Relaxed structures: In2AlSb3

In In2AlSb3, every Sb atom was replaced by N, P or As. Each began in the structure of In2AlSb3, and the atoms and the lattice relaxed within its symmetry.

In2AlSb3 (P3m1), relaxed in vdW-DF2 (SIESTA):
{"group": "P3m1", "cell": {"a": 4.75, "c": 11.66}, "sites": [["Al", "1a", 0, 0, 0.0001], ["In", "1b", "1/3", "2/3", 0.327], ["In", "1c", "2/3", "1/3", 0.6716], ["Sb", "1a", 0, 0, 0.7619], ["Sb", "1b", "1/3", "2/3", 0.0717], ["Sb", "1c", "2/3", "1/3", 0.4176]]}

In2AlN3 (P3m1), relaxed in LDA (GPAW):
{"group": "P3m1", "cell": {"a": 3.343, "c": 8.28}, "sites": [["Al", "1a", 0, 0, 0.9972], ["In", "1b", "1/3", "2/3", 0.3218], ["In", "1c", "2/3", "1/3", 0.6757], ["N", "1a", 0, 0, 0.7734], ["N", "1b", "1/3", "2/3", 0.0614], ["N", "1c", "2/3", "1/3", 0.4205]]}

In2AlAs3 (P3m1), relaxed in vdW-DF2 (SIESTA):
{"group": "P3m1", "cell": {"a": 4.394, "c": 10.803}, "sites": [["Al", "1a", 0, 0, 0.9996], ["As", "1a", 0, 0, 0.7645], ["As", "1b", "1/3", "2/3", 0.0692], ["As", "1c", "2/3", "1/3", 0.4181], ["In", "1b", "1/3", "2/3", 0.326], ["In", "1c", "2/3", "1/3", 0.6726]]}
